Relaxed structures: VNbO4

In VNbO4, a fraction x of the Nb atoms was replaced by Ta. Every composition used one cell of 12 atoms with 2 of these sites, and the atoms and the lattice relaxed.

VNbO4 (F222), spin-polarized, relaxed in r2SCAN (VASP):
{"group": "F222", "cell": {"a": 5.485, "b": 5.486, "c": 9.697}, "sites": [["Nb", "4d", 0.25, 0.25, 0.75], ["O", "8g", 0, 0, 0.2132], ["O", "8h", 0.25, 0.25, 0.5432], ["V", "4a", 0, 0, 0]]}

V2TaNbO8 (C222), spin-polarized, relaxed in r2SCAN (VASP):
{"group": "C222", "cell": {"a": 5.499, "b": 9.668, "c": 5.497}, "sites": [["Nb", "2b", 0, 0.5, 0], ["O", "4g", 0, 0.2932, 0], ["O", "4h", 0, 0.2073, 0.5], ["O", "8l", 0.2499, 0.0348, 0.7499], ["Ta", "2d", 0, 0, 0.5], ["V", "4k", 0.25, 0.25, 0.7499]]}

VTaO4 (F222), spin-polarized, relaxed in r2SCAN (VASP):
{"group": "F222", "cell": {"a": 5.506, "b": 5.507, "c": 9.655}, "sites": [["O", "8g", 0, 0, 0.2166], ["O", "8h", 0.25, 0.25, 0.5429], ["Ta", "4d", 0.25, 0.25, 0.75], ["V", "4a", 0, 0, 0]]}

VTaO4 (F222), spin-polarized, relaxed in PBEsol (VASP):
{"group": "F222", "cell": {"a": 5.477, "b": 5.478, "c": 9.657}, "sites": [["O", "8g", 0, 0, 0.2131], ["O", "8h", 0.25, 0.25, 0.5434], ["Ta", "4d", 0.25, 0.25, 0.75], ["V", "4a", 0, 0, 0]]}
